Relaxed structures: TiNiAl5

In TiNiAl5, one Ti atom in 4 was replaced by Zr, Hf or Ta. All runs used one cell of 28 atoms, in which the atoms and the lattice relaxed.

TiNiAl5 (R3m), relaxed in r2SCAN:
{"group": "R3m", "cell": {"a": 2.847, "c": 45.21}, "sites": [["Al", "3a", 0, 0, 0.1471], ["Al", "3a", 0, 0, 0.2779], ["Al", "3a", 0, 0, 0.4305], ["Al", "3a", 0, 0, 0.8639], ["Al", "3a", 0, 0, 0.9963], ["Ni", "3a", 0, 0, 0.5706], ["Ti", "3a", 0, 0, 0.7137]]}

TiNiAl5 (R3m), relaxed in PBEsol:
{"group": "R3m", "cell": {"a": 2.85, "c": 45.106}, "sites": [["Al", "3a", 0, 0, 0.0035], ["Al", "3a", 0, 0, 0.1359], ["Al", "3a", 0, 0, 0.5698], ["Al", "3a", 0, 0, 0.7221], ["Al", "3a", 0, 0, 0.8529], ["Ni", "3a", 0, 0, 0.4294], ["Ti", "3a", 0, 0, 0.2863]]}

TiNiAl5 (R3m), relaxed in r2SCAN+SOC:
{"group": "R3m", "cell": {"a": 2.847, "c": 45.208}, "sites": [["Al", "3a", 0, 0, 0.1471], ["Al", "3a", 0, 0, 0.2779], ["Al", "3a", 0, 0, 0.4305], ["Al", "3a", 0, 0, 0.8639], ["Al", "3a", 0, 0, 0.9963], ["Ni", "3a", 0, 0, 0.5706], ["Ti", "3a", 0, 0, 0.7137]]}

Zr substituting for Ti in TiNiAl5 (R3m), 1 in 4, relaxed in r2SCAN:
{"group": "R3m", "cell": {"a": 5.731, "c": 45.402}, "sites": [["Al", "3a", 0, 0, 0.0695], ["Al", "3a", 0, 0, 0.2228], ["Al", "3a", 0, 0, 0.3521], ["Al", "3a", 0, 0, 0.5036], ["Al", "3a", 0, 0, 0.6361], ["Al", "9b", 0.0002, 0.5001, 0.6359], ["Al", "9b", 0.005, 0.5025, 0.068], ["Al", "9b", 0.1668, 0.3336, 0.5559], ["Al", "9b", 0.1672, 0.3343, 0.6858], ["Al", "9b", 0.1688, 0.3376, 0.8385], ["Ni", "3a", 0, 0, 0.9296], ["Ni", "9b", 0.167, 0.3341, 0.2629], ["Ti", "9b", 0.167, 0.334, 0.1196], ["Zr", "3a", 0, 0, 0.7862]]}

Zr substituting for Ti in TiNiAl5 (R3m), 1 in 4, relaxed in PBEsol:
{"group": "R3m", "cell": {"a": 5.736, "c": 45.279}, "sites": [["Al", "3a", 0, 0, 0.0698], ["Al", "3a", 0, 0, 0.2229], ["Al", "3a", 0, 0, 0.3521], ["Al", "3a", 0, 0, 0.5034], ["Al", "3a", 0, 0, 0.6359], ["Al", "9b", 0.0002, 0.5001, 0.6357], ["Al", "9b", 0.0051, 0.5025, 0.0683], ["Al", "9b", 0.1668, 0.3336, 0.556], ["Al", "9b", 0.1672, 0.3343, 0.6858], ["Al", "9b", 0.1689, 0.3377, 0.8383], ["Ni", "3a", 0, 0, 0.9296], ["Ni", "9b", 0.1672, 0.3343, 0.2629], ["Ti", "9b", 0.167, 0.334, 0.1197], ["Zr", "3a", 0, 0, 0.7863]]}

Zr substituting for Ti in TiNiAl5 (R3m), 1 in 4, relaxed in r2SCAN+SOC:
{"group": "R3m", "cell": {"a": 5.732, "c": 45.395}, "sites": [["Al", "3a", 0, 0, 0.1479], ["Al", "3a", 0, 0, 0.2772], ["Al", "3a", 0, 0, 0.4305], ["Al", "3a", 0, 0, 0.8639], ["Al", "3a", 0, 0, 0.9964], ["Al", "9b", 0.0001, 0.5, 0.2775], ["Al", "9b", 0.0009, 0.5005, 0.1476], ["Al", "9b", 0.0045, 0.5023, 0.9948], ["Al", "9b", 0.1668, 0.3335, 0.1974], ["Al", "9b", 0.1692, 0.3383, 0.7653], ["Ni", "3a", 0, 0, 0.5704], ["Ni", "9b", 0.0009, 0.5004, 0.5704], ["Ti", "9b", 0.0007, 0.5003, 0.7137], ["Zr", "3a", 0, 0, 0.7137]]}

Hf substituting for Ti in TiNiAl5 (R3m), 1 in 4, relaxed in r2SCAN:
{"group": "R3m", "cell": {"a": 5.726, "c": 45.361}, "sites": [["Al", "3a", 0, 0, 0.0695], ["Al", "3a", 0, 0, 0.2227], ["Al", "3a", 0, 0, 0.3523], ["Al", "3a", 0, 0, 0.5036], ["Al", "3a", 0, 0, 0.6361], ["Al", "9b", 0.0002, 0.5001, 0.636], ["Al", "9b", 0.004, 0.502, 0.0683], ["Al", "9b", 0.1667, 0.3334, 0.5558], ["Al", "9b", 0.167, 0.3339, 0.6858], ["Al", "9b", 0.1685, 0.3371, 0.8382], ["Hf", "3a", 0, 0, 0.7863], ["Ni", "3a", 0, 0, 0.9296], ["Ni", "9b", 0.167, 0.334, 0.2629], ["Ti", "9b", 0.0003, 0.5002, 0.7863]]}

Hf substituting for Ti in TiNiAl5 (R3m), 1 in 4, relaxed in PBEsol:
{"group": "R3m", "cell": {"a": 5.731, "c": 45.252}, "sites": [["Al", "3a", 0, 0, 0.0698], ["Al", "3a", 0, 0, 0.2228], ["Al", "3a", 0, 0, 0.3523], ["Al", "3a", 0, 0, 0.5034], ["Al", "3a", 0, 0, 0.6359], ["Al", "9b", 0.0002, 0.5001, 0.6358], ["Al", "9b", 0.0042, 0.5021, 0.0686], ["Al", "9b", 0.1667, 0.3335, 0.5559], ["Al", "9b", 0.167, 0.3339, 0.6859], ["Al", "9b", 0.1687, 0.3374, 0.838], ["Hf", "3a", 0, 0, 0.7864], ["Ni", "3a", 0, 0, 0.9295], ["Ni", "9b", 0.167, 0.3341, 0.2628], ["Ti", "9b", 0.1667, 0.3334, 0.1197]]}

Hf substituting for Ti in TiNiAl5 (R3m), 1 in 4, relaxed in r2SCAN+SOC:
{"group": "R3m", "cell": {"a": 5.725, "c": 45.355}, "sites": [["Al", "3a", 0, 0, 0.1477], ["Al", "3a", 0, 0, 0.2774], ["Al", "3a", 0, 0, 0.4305], ["Al", "3a", 0, 0, 0.8639], ["Al", "3a", 0, 0, 0.9964], ["Al", "9b", 0, 0.5, 0.2776], ["Al", "9b", 0.0006, 0.5003, 0.1475], ["Al", "9b", 0.0037, 0.5018, 0.9952], ["Al", "9b", 0.1668, 0.3335, 0.1974], ["Al", "9b", 0.1686, 0.3372, 0.765], ["Hf", "3a", 0, 0, 0.7137], ["Ni", "3a", 0, 0, 0.5704], ["Ni", "9b", 0.0006, 0.5003, 0.5704], ["Ti", "9b", 0.0003, 0.5001, 0.7137]]}

Ta substituting for Ti in TiNiAl5 (R3m), 1 in 4, relaxed in r2SCAN:
{"group": "R3m", "cell": {"a": 5.711, "c": 45.122}, "sites": [["Al", "3a", 0, 0, 0.1473], ["Al", "3a", 0, 0, 0.2778], ["Al", "3a", 0, 0, 0.4305], ["Al", "3a", 0, 0, 0.8639], ["Al", "3a", 0, 0, 0.9962], ["Al", "9b", 0.0002, 0.5001, 0.9961], ["Al", "9b", 0.0002, 0.5001, 0.1471], ["Al", "9b", 0.1667, 0.3334, 0.1973], ["Al", "9b", 0.1668, 0.3335, 0.6113], ["Al", "9b", 0.1672, 0.3345, 0.764], ["Ni", "3a", 0, 0, 0.5706], ["Ni", "9b", 0.0004, 0.5002, 0.5706], ["Ta", "3a", 0, 0, 0.7136], ["Ti", "9b", 0.1671, 0.3342, 0.047]]}

Ta substituting for Ti in TiNiAl5 (R3m), 1 in 4, relaxed in PBEsol:
{"group": "R3m", "cell": {"a": 5.716, "c": 45.022}, "sites": [["Al", "3a", 0, 0, 0.0697], ["Al", "3a", 0, 0, 0.2223], ["Al", "3a", 0, 0, 0.3527], ["Al", "3a", 0, 0, 0.5036], ["Al", "3a", 0, 0, 0.6359], ["Al", "9b", 0.0001, 0.5, 0.6358], ["Al", "9b", 0.0002, 0.5001, 0.2221], ["Al", "9b", 0.0012, 0.5006, 0.0697], ["Al", "9b", 0.1667, 0.3335, 0.6862], ["Al", "9b", 0.1668, 0.3336, 0.8371], ["Ni", "3a", 0, 0, 0.9293], ["Ni", "9b", 0.167, 0.3339, 0.2627], ["Ta", "3a", 0, 0, 0.7865], ["Ti", "9b", 0.0014, 0.5007, 0.7864]]}

Ta substituting for Ti in TiNiAl5 (R3m), 1 in 4, relaxed in r2SCAN+SOC:
{"group": "R3m", "cell": {"a": 5.71, "c": 45.122}, "sites": [["Al", "3a", 0, 0, 0.1473], ["Al", "3a", 0, 0, 0.2778], ["Al", "3a", 0, 0, 0.4305], ["Al", "3a", 0, 0, 0.8639], ["Al", "3a", 0, 0, 0.9962], ["Al", "9b", 0.0002, 0.5001, 0.1471], ["Al", "9b", 0.0003, 0.5001, 0.9961], ["Al", "9b", 0.1667, 0.3334, 0.1973], ["Al", "9b", 0.1667, 0.3335, 0.6113], ["Al", "9b", 0.1672, 0.3344, 0.7639], ["Ni", "3a", 0, 0, 0.5706], ["Ni", "9b", 0.0004, 0.5002, 0.5706], ["Ta", "3a", 0, 0, 0.7136], ["Ti", "9b", 0.167, 0.334, 0.047]]}
